K2AgSbS4 (Fddd)

This crystal was built from Cs2AgTaS4 (Fddd) by replacing Cs by K, then replacing Ta by Sb.

We optimised the atoms and lattice with plane-wave r2SCAN in VASP, keeping the symmetry. We then ran the hybrid HSE06@PBE (GPAW) on the result.

Computing times, on virtual CPUs of a shared server
Method | k-points | One run
r2SCAN (VASP) | 4×4×4 | not given
r2SCAN (GPAW) | 4×4×4 | 44 min on 8 CPUs
r2SCAN+rVV10 (VASP) | 4×4×4 | not given
HSE06@PBE (GPAW) | 3×3×3 | 16 min on 8 CPUs
One run is the wall time to compute the 16-atom cell from scratch, at fixed geometry with those k-points, plus any analysis of its bands, orbitals and charges, which differs between methods.

The HSE06@PBE k-mesh misses a band edge, which was reached by a step of 0.11 eV along the r2SCAN bands. The formation energy's elemental references include the S8 molecule.

Property | Method and value
Band gap (eV) | r2SCAN gives 1.94, HSE06@PBE gives 2.72
Formation energy (eV/atom) | r2SCAN gives −0.741
Volume per atom (Å³) | r2SCAN gives 28.98
Harmonic-mean electron mass (m_e) | r2SCAN gives 0.403

In r2SCAN the gap is indirect; the valence edge is mainly S p and Ag d; the conduction edge is mainly S p and Sb s. Local-orbital revPBE in the program SIESTA disagrees on the volume per atom, giving 32.78 Å³.

A sample of this composition has been made, with a cell that fits Pnn2 (Schimek et al., 1996).

At 0 K, local-orbital revPBE in the program SIESTA finds a vibration that is very soft or unstable.

The crystal is orthorhombic (Fddd). Its primitive cell in extended XYZ format, in Å:
16
Lattice="6.3902 0 0 -3.1951 -6.7256 0 -3.1951 0 -10.7884" pbc="T T T"
S 1.354 -1.382 -9.457
S 1.354 -5.344 -1.331
S 1.841 -1.382 -1.331
S -4.549 -5.344 -9.457
S -0.243 -4.745 -6.725
S -2.952 -4.745 -4.063
S -0.243 -1.981 -4.063
S 3.438 -1.981 -6.725
Ag 0 0 0
Ag 1.598 -3.363 -5.394
K 0 0 -6.78
K 3.195 0 -4.008
K -1.598 -3.363 -9.402
K -1.598 -3.363 -1.386
Sb 3.195 0 0
Sb -1.598 -3.363 -5.394